Relaxed structures: Cd2OS

One point defect at a time was put into Cd2OS: S vacancy; Cd vacancy (4-fold site); Cd interstitial. The perfect cell has 32 atoms. Its lattice was held, and the atoms relaxed.

Cd2OS (Pnma), relaxed in r2SCAN+D4:
{"group": "Pnma", "cell": {"a": 5.632, "b": 3.727, "c": 14.034}, "sites": [["Cd", "4c", 0.1742, 0.25, 0.1841], ["Cd", "4c", 0.2248, 0.75, 0.4169], ["O", "4c", 0.2204, 0.75, 0.8295], ["S", "4c", 0.2423, 0.25, 0.5664]]}

A neutral S vacancy in Cd2OS (Pnma), 32-atom cell, relaxed in r2SCAN:
31
Lattice="-5.9139 3.7065 0 5.9139 3.7065 0 0 -3.7065 -13.8192" pbc="T T T"
S 4.427 0.927 -12.852
Cd -4.582 0.927 -12.582
Cd 1.797 0.927 -12.572
O 1.221 -0.901 -11.444
Cd -1.037 -0.465 -11.431
Cd -1.037 2.318 -11.431
O 1.221 2.754 -11.444
Cd 2.051 -0.916 -9.46
Cd 2.051 2.769 -9.46
O -1.663 -0.93 -9.353
O -1.663 2.783 -9.353
Cd 4.77 0.927 -8.233
Cd -1.235 0.927 -8.149
S -4.475 0.927 -7.813
S 1.354 0.927 -7.831
S 4.564 2.746 -5.958
S -1.35 2.813 -5.958
Cd -4.649 2.789 -5.746
Cd 1.265 2.77 -5.746
O 1.743 0.927 -4.51
O 1.668 4.633 -4.488
Cd -2.032 0.927 -4.432
Cd -1.967 4.633 -4.294
Cd 0.944 0.927 -2.542
Cd 0.946 4.633 -2.484
O -1.259 0.927 -2.405
O -1.266 4.633 -2.187
Cd -1.729 2.704 -1.158
Cd 4.185 2.855 -1.158
S -4.302 2.806 -0.86
S 1.612 2.754 -0.86

A neutral S vacancy in Cd2OS (Pnma), 32-atom cell, relaxed in PBEsol:
31
Lattice="-5.9105 3.6713 0 5.9105 3.6713 0 0 -3.6713 -13.6943" pbc="T T T"
S 4.427 0.918 -12.752
Cd -4.573 0.918 -12.481
Cd 1.815 0.918 -12.462
O 1.213 -0.89 -11.335
Cd -1.035 -0.471 -11.346
Cd -1.035 2.307 -11.346
O 1.213 2.726 -11.335
Cd 2.046 -0.909 -9.358
Cd 2.046 2.745 -9.358
O -1.673 -0.92 -9.278
O -1.673 2.756 -9.278
Cd 4.779 0.918 -8.152
Cd -1.215 0.918 -8.08
S -4.492 0.918 -7.724
S 1.341 0.918 -7.743
S 4.569 2.717 -5.931
S -1.342 2.79 -5.931
Cd 1.238 2.744 -5.689
Cd -4.672 2.763 -5.689
O 1.75 0.918 -4.464
Cd -2.029 0.918 -4.411
O 1.676 4.589 -4.442
Cd -1.963 4.589 -4.266
Cd 0.941 0.918 -2.506
O -1.251 0.918 -2.391
Cd 0.954 4.589 -2.445
O -1.25 4.589 -2.171
Cd -1.741 2.682 -1.143
Cd 4.17 2.825 -1.143
S 1.627 2.725 -0.834
S -4.284 2.782 -0.834

A neutral S vacancy in Cd2OS (Pnma), 32-atom cell, relaxed in r2SCAN+D4:
31
Lattice="-5.6321 3.7266 0 5.6321 3.7266 0 0 -3.7266 -14.0336" pbc="T T T"
S 4.261 0.932 -13.062
Cd 1.691 0.932 -12.778
Cd -4.161 0.932 -12.684
O 1.13 -0.878 -11.631
Cd -1.12 -0.478 -11.639
Cd -1.12 2.342 -11.639
O 1.13 2.741 -11.631
Cd 1.812 -0.909 -9.604
Cd 1.812 2.772 -9.604
O -1.595 -0.93 -9.525
O -1.595 2.793 -9.525
Cd 4.43 0.932 -8.373
Cd -1.284 0.932 -8.285
S -4.237 0.932 -7.939
S 1.317 0.932 -7.926
S -1.349 2.833 -6.079
S 4.283 2.757 -6.079
Cd -4.347 2.806 -5.834
Cd 1.285 2.784 -5.834
O 1.641 0.932 -4.571
O 1.57 4.658 -4.568
Cd -1.819 0.932 -4.502
Cd -1.762 4.658 -4.362
Cd 1.017 0.932 -2.552
Cd 1.035 4.658 -2.517
O -1.212 0.932 -2.442
O -1.205 4.658 -2.236
Cd -1.541 2.719 -1.164
Cd 4.091 2.871 -1.164
S -4.144 2.816 -0.842
S 1.488 2.774 -0.842

A neutral Cd vacancy (4-fold site) in Cd2OS (Pnma), 32-atom cell, spin-polarized, relaxed in r2SCAN (doubtful: the result may have an error that comes from the set-up or the analysis):
31
Lattice="-5.9139 3.7065 0 5.9139 3.7065 0 0 -3.7065 -13.8192" pbc="T T T"
S -1.565 0.927 -12.846
S 4.325 0.927 -12.816
Cd -4.218 0.927 -12.685
Cd 1.677 0.927 -12.728
O 1.281 -0.921 -11.484
O 1.281 2.774 -11.484
Cd -0.913 -0.933 -11.215
Cd -0.913 2.786 -11.215
Cd 2.02 -0.924 -9.467
Cd 2.02 2.777 -9.467
O -1.707 -0.934 -9.241
O -1.707 2.787 -9.241
Cd -1.307 0.927 -8.011
S -4.657 0.927 -7.905
S 1.316 0.927 -7.853
Cd 4.527 0.927 -7.896
S -1.63 2.68 -6.026
S 4.284 2.88 -6.026
Cd -4.286 2.731 -5.705
Cd 1.628 2.829 -5.705
O 0.936 4.633 -4.649
O 1.921 0.927 -4.536
Cd -1.608 4.633 -4.378
Cd 0.768 0.927 -2.78
Cd 1.104 4.633 -2.549
O -1.153 4.633 -2.285
O -1.261 0.927 -2.219
Cd -1.671 2.787 -1.2
Cd 4.243 2.773 -1.2
S 1.62 2.734 -0.955
S -4.294 2.826 -0.955

A neutral Cd vacancy (4-fold site) in Cd2OS (Pnma), 32-atom cell, spin-polarized, relaxed in PBEsol (doubtful: the result may have an error that comes from the set-up or the analysis):
31
Lattice="-5.9105 3.6713 0 5.9105 3.6713 0 0 -3.6713 -13.6943" pbc="T T T"
S -1.571 0.918 -12.763
S 4.321 0.918 -12.72
Cd -4.191 0.918 -12.562
Cd 1.706 0.918 -12.604
O 1.271 -0.912 -11.369
O 1.271 2.748 -11.369
Cd -0.92 -0.92 -11.131
Cd -0.92 2.755 -11.131
Cd 2.008 -0.922 -9.357
Cd 2.008 2.758 -9.357
O -1.72 -0.923 -9.169
O -1.72 2.759 -9.169
Cd -1.285 0.918 -7.948
S -4.688 0.918 -7.803
S 1.297 0.918 -7.76
Cd 4.518 0.918 -7.82
S -1.657 2.653 -6
S 4.254 2.854 -6
Cd -4.26 2.7 -5.663
Cd 1.65 2.806 -5.663
O 0.917 4.589 -4.605
O 1.936 0.918 -4.491
Cd -1.588 4.589 -4.359
Cd 0.807 0.918 -2.725
Cd 1.082 4.589 -2.508
O -1.158 4.589 -2.265
O -1.231 0.918 -2.221
Cd -1.678 2.745 -1.191
Cd 4.233 2.762 -1.191
S 1.639 2.714 -0.923
S -4.271 2.793 -0.923

A neutral Cd vacancy (4-fold site) in Cd2OS (Pnma), 32-atom cell, spin-polarized, relaxed in r2SCAN+D4 (doubtful: the result may have an error that comes from the set-up or the analysis):
31
Lattice="-5.6321 3.7266 0 5.6321 3.7266 0 0 -3.7266 -14.0336" pbc="T T T"
S 4.092 0.932 -13.072
S -1.425 0.932 -13.024
Cd 1.453 0.932 -12.967
Cd -4.093 0.932 -12.909
O 1.224 -0.939 -11.67
O 1.224 2.803 -11.67
Cd -0.994 -0.979 -11.397
Cd -0.994 2.842 -11.397
Cd 1.83 -0.916 -9.625
Cd 1.83 2.78 -9.625
O -1.585 -0.952 -9.36
O -1.585 2.816 -9.36
Cd -1.315 0.932 -8.112
S -4.288 0.932 -7.996
Cd 4.312 0.932 -8.006
S 1.341 0.932 -7.95
S -1.404 2.719 -6.077
S 4.228 2.871 -6.077
Cd -4.121 2.775 -5.774
Cd 1.511 2.815 -5.774
O 1.03 4.658 -4.672
O 1.807 0.932 -4.574
Cd -1.427 4.658 -4.362
Cd 0.437 0.932 -2.984
Cd 1.588 4.658 -2.63
O -1.593 0.932 -2.32
O -0.944 4.658 -2.298
Cd 4.128 2.731 -1.194
Cd -1.504 2.859 -1.194
S 1.417 2.661 -1.007
S -4.215 2.929 -1.007

A neutral Cd interstitial in Cd2OS (Pnma), 32-atom cell, spin-polarized, relaxed in r2SCAN:
33
Lattice="-5.9139 3.7065 0 5.9139 3.7065 0 0 -3.7065 -13.8192" pbc="T T T"
S 4.257 0.999 -12.836
Cd 1.594 0.919 -12.661
S -1.421 0.885 -12.496
Cd -3.992 0.99 -12.494
O 1.409 2.83 -11.437
O 1.362 -0.88 -11.276
Cd -0.774 2.968 -11.291
Cd -0.797 -1.062 -11.022
Cd 2.177 2.767 -9.469
Cd 2.232 -0.828 -9.343
O -1.508 2.977 -9.286
O -1.578 -0.858 -8.992
Cd -0.832 1.114 -8.33
S -4.602 0.959 -7.983
Cd 4.627 0.896 -7.763
S 1.611 1.01 -7.633
Cd 2.977 3.684 -6.389
S -1.701 2.347 -6.161
Cd -4.529 2.619 -5.579
S 4.735 2.226 -5.486
Cd 0.576 2.351 -4.976
O 1.78 4.278 -4.503
O 1.634 0.588 -4.195
Cd -2.15 4.208 -3.802
Cd -2.084 0.677 -3.469
O -0.717 2.512 -3.143
Cd 0.78 4.411 -2.474
Cd 0.525 0.64 -2.244
O -1.279 4.844 -1.914
Cd 4.007 2.984 -1.073
S -4.09 2.544 -1.02
Cd -1.512 2.929 -0.874
S 1.442 2.557 -0.656

A neutral Cd interstitial in Cd2OS (Pnma), 32-atom cell, spin-polarized, relaxed in PBEsol:
33
Lattice="-5.9105 3.6713 0 5.9105 3.6713 0 0 -3.6713 -13.6943" pbc="T T T"
S 4.279 1.006 -12.754
S -1.445 0.934 -12.513
Cd 1.663 0.925 -12.51
Cd -4.002 0.989 -12.377
O 1.41 2.814 -11.29
O 1.321 -0.852 -11.186
Cd -0.766 2.939 -11.203
Cd -0.847 -0.992 -10.975
Cd 2.199 -0.779 -9.257
Cd 2.144 2.798 -9.316
O -1.543 2.955 -9.23
O -1.591 -0.809 -8.933
Cd -0.808 1.135 -8.256
S -4.658 1.032 -7.866
Cd 4.582 0.926 -7.717
S 1.601 1.033 -7.526
Cd 2.977 3.758 -6.348
S -1.678 2.44 -6.132
Cd -4.593 2.595 -5.535
S 4.68 2.279 -5.402
Cd 0.556 2.314 -4.892
O 1.744 4.216 -4.444
O 1.65 0.559 -4.143
Cd -2.112 4.032 -3.865
Cd 3.821 4.036 -3.425
O -0.863 2.194 -3.11
Cd 0.94 4.505 -2.388
Cd 0.582 0.642 -2.189
O -1.168 4.717 -2.04
Cd 4.062 2.775 -0.956
S -4.057 2.626 -0.866
Cd -1.464 2.825 -0.949
S 1.453 2.597 -0.668

A neutral Cd interstitial in Cd2OS (Pnma), 32-atom cell, spin-polarized, relaxed in r2SCAN+D4:
33
Lattice="-5.6321 3.7266 0 5.6321 3.7266 0 0 -3.7266 -14.0336" pbc="T T T"
S 4.169 0.954 -13.068
S -1.357 0.86 -12.782
Cd 1.519 0.873 -12.805
Cd -3.938 0.915 -12.718
O 1.345 2.765 -11.582
O 1.295 -0.952 -11.48
Cd -0.867 2.892 -11.468
Cd -0.892 -1.068 -11.243
Cd 1.951 2.774 -9.576
Cd 1.976 -0.81 -9.492
O -1.468 3 -9.446
O -1.492 -0.856 -9.171
Cd -0.874 1.134 -8.505
S -4.388 0.956 -8.11
Cd 4.327 0.93 -7.915
S 1.54 1.002 -7.729
Cd 2.845 3.797 -6.457
S -1.598 2.44 -6.306
S 4.522 2.276 -5.587
Cd -4.242 2.704 -5.647
Cd 0.575 2.404 -5.004
O 1.697 4.347 -4.541
O 1.579 0.633 -4.241
Cd -1.931 4.251 -3.897
Cd -1.909 0.544 -3.514
O -0.746 2.468 -3.205
Cd 0.903 4.504 -2.448
Cd 0.616 0.694 -2.26
O -1.169 4.862 -1.972
Cd 3.931 2.975 -1.063
Cd -1.401 2.929 -0.951
S -3.93 2.617 -0.868
S 1.374 2.608 -0.665
